Relaxed structures: Au4Si

In Au4Si, every Si atom was replaced by Ga, Ge or Pb. Each began in the structure of Au4Si, and the atoms and the lattice relaxed within its symmetry.

Au4Si (I-42m), relaxed in PBEsol (VASP):
{"group": "I-42m", "cell": {"a": 5.631, "c": 5.525}, "sites": [["Au", "8i", 0.2034, 0.2034, 0.6596], ["Si", "2a", 0, 0, 0]]}

Au4Ga (I-42m), unstable to distortion according to a learned potential, relaxed in PBEsol (VASP):
{"group": "I-42m", "cell": {"a": 5.735, "c": 5.549}, "sites": [["Au", "8i", 0.2014, 0.2014, 0.6481], ["Ga", "2a", 0, 0, 0]]}

Au4Ge (I-42m), unstable to distortion according to a learned potential, relaxed in PBEsol (VASP):
{"group": "I-42m", "cell": {"a": 5.78, "c": 5.507}, "sites": [["Au", "8i", 0.2025, 0.2025, 0.6499], ["Ge", "2a", 0, 0, 0]]}

Au4Pb (I4/mmm), unstable to distortion according to a learned potential, relaxed in PBEsol (VASP):
{"group": "I4/mmm", "cell": {"a": 6.779, "c": 5.093}, "sites": [["Au", "8h", 0.2033, 0.2033, 0.5], ["Pb", "2a", 0, 0, 0]]}

Au4Ge (I-42m), held on the lattice of Au4Si, relaxed in r2SCAN (VASP) (doubtful):
{"group": "I-42m", "cell": {"a": 5.707, "c": 5.538}, "sites": [["Au", "8i", 0.2029, 0.2029, 0.6523], ["Ge", "2a", 0, 0, 0]]}

Au4Ge (I-42m), held on the lattice of Au4Si, relaxed in PBEsol (VASP):
{"group": "I-42m", "cell": {"a": 5.632, "c": 5.524}, "sites": [["Au", "8i", 0.202, 0.202, 0.6516], ["Ge", "2a", 0, 0, 0]]}
